Orthorhombic CsRbPdF4 from first principles

CsRbPdF4 was modelled from Cs2PdF4 (P4/mmm) by replacing 50% of the Cs by Rb in an ordered pattern.

How was it computed?
We optimised the atoms and lattice with plane-wave r2SCAN in our DFT code, keeping the symmetry. We then ran the hybrid HSE06 (VASP) on the result. For comparison we relaxed it with PBEsol (our DFT code) and the machine-learned potential PET-MAD-S 1.6.

Computing times, on virtual CPUs of a shared AMD EPYC server
Method | k-points | One run
r2SCAN (our DFT code) | 4×4×7 | 49 s on 1 CPU
PBEsol (our DFT code) | 4×4×7 | 25 s on 1 CPU
TM (VASP) | 4×4×7 | not given
r2SCAN+D3(BJ) (our DFT code) | 4×4×7 | 1.9 min on 1 CPU
HSE06 (VASP) | 2×2×4 | not given
DD-RSH-CAM (VASP) | 2×2×4 | not given
PET-MAD-S 1.6 | n/a | under 1 s on 1 CPU
One run is the wall time to compute the 7-atom cell from scratch, at fixed geometry with those k-points, plus any analysis of its bands, orbitals and charges, which differs between methods. One run of DD-RSH-CAM (VASP) leaves out the run for its permittivity.

Where are the atoms?
data_CsRbPdF4
_symmetry_space_group_name_H-M 'Pmmm'
_symmetry_Int_Tables_number 47
_cell_length_a 3.822
_cell_length_b 6.247
_cell_length_c 6.648
_cell_angle_alpha 90
_cell_angle_beta 90
_cell_angle_gamma 90
loop_
_atom_site_label
_atom_site_fract_x
_atom_site_fract_y
_atom_site_fract_z
F1 0 0.2253 0.2077
Pd1 0 0 0
Rb1 0.5 0.5 0
Cs1 0.5 0 0.5

Cs has 8 F at 3.07 Å; Rb has 8 F at 2.92 Å; Pd has 4 F at 1.97 Å.

What is known of its stability?
At 0 K, r2SCAN finds no imaginary vibration at the zone centre.

What does the calculation predict?
Property | r2SCAN | HSE06 | PBEsol | PET-MAD-S 1.6
Band gap (eV) | 2.20 | 3.95 | 1.82 | n/a
Formation energy (eV/atom) | −2.382 | n/a | −2.165 | −2.393
Volume per atom (Å³) | 22.67 | n/a | 22.24 | 22.58
Mean static permittivity | 4.8 | n/a | 5.4 | n/a
Bulk modulus (GPa) | n/a | n/a | 20 | 22
Long-wavelength refractive index | 1.49 | n/a | 1.54 | n/a

In r2SCAN the gap is direct; the valence edge is mainly Pd d; the conduction edge is mainly Pd d and F p. The hybrid DD-RSH-CAM in the program VASP disagrees on the band gap, giving 8.60 eV.